Orthorhombic MgSbAs from first principles

MgSbAs was derived from MgAs2 (I4122) by replacing 50% of the As by Sb in an ordered pattern.

Our DFT code relaxed the cell in HSE06, with our DFT code's soft PAW datasets, plane waves to 420 eV, Gaussian smearing of 0.02 eV, and energies, forces and stresses corrected to twice the k-points along each axis by r2SCAN's change. A copy was also relaxed with r2SCAN (our DFT code), the machine-learned potential SevenNet-0 and rMS-RPBEl (VASP).

Computing times, on virtual CPUs of a shared AMD EPYC server
Method | k-points | One run
HSE06 (our DFT code) | 5×5×5 | 2 min on 2 CPUs
HSE06 (VASP) | 4×4×4 | not given
r2SCAN (our DFT code) | 7×7×7 | 1.8 min on 1 CPU
GLLB-SC (GPAW) | 7×7×7 | not given
rMS-RPBEl (VASP) | 7×7×7 | not given
HSE12s (our DFT code) | 4×4×4 | 61 s on 2 CPUs
SevenNet-0 | n/a | under 1 s on 1 CPU
One run is the wall time to compute the 6-atom cell from scratch, at fixed geometry with those k-points, plus any analysis of its bands, orbitals and charges, which differs between methods. Semilocal runs correct the energies, forces and stresses of HSE06 (our DFT code), HSE06 (VASP) and HSE12s (our DFT code) for a coarse k-mesh, and a single run's time leaves them out.

Spin-orbit coupling is left out of the properties listed below, though the crystal holds Sb. rMS-RPBEl is a regularised meta-GGA “made simple”, meant for molecules on metals. rMS-RPBEl typically makes a semiconductor's gap 0.8 eV too narrow.

The crystal is orthorhombic (I212121). Its primitive cell in fractional coordinates:
a, b, c = 6.313, 6.313, 6.313 Å; α, β, γ = 103.85°, 92.97°, 135.13°
Mg 0.015 0.015 0
Mg 0.735 0.235 0.5
Sb 0.375 0.5922 0.7172
Sb 0.875 0.6578 0.2828
As 0.3135 0.125 0.6885
As 0.4365 0.625 0.3115

Mg has 2 As at 2.66 and 2 Sb at 2.88 Å.

Band gap (eV): HSE06 gives 1.39, r2SCAN gives 1.13, rMS-RPBEl gives 0.99
Formation energy (eV/atom): HSE06 gives −0.339, r2SCAN gives −0.344, SevenNet-0 gives −0.222, rMS-RPBEl gives −0.273
Volume per atom (Å³): HSE06 gives 27.17, r2SCAN gives 27.33, SevenNet-0 gives 27.81, rMS-RPBEl gives 27.86
Bulk modulus (GPa): SevenNet-0 gives 34
Harmonic-mean electron mass (m_e): r2SCAN gives 0.195, rMS-RPBEl gives 0.190
Harmonic-mean hole mass (m_e): r2SCAN gives 0.31, rMS-RPBEl gives 0.30
Shear modulus (GPa): SevenNet-0 gives 10

In HSE06 the gap is nearly direct; the valence edge is mainly Sb p.

At 0 K, HSE06 finds no imaginary vibration at the zone centre.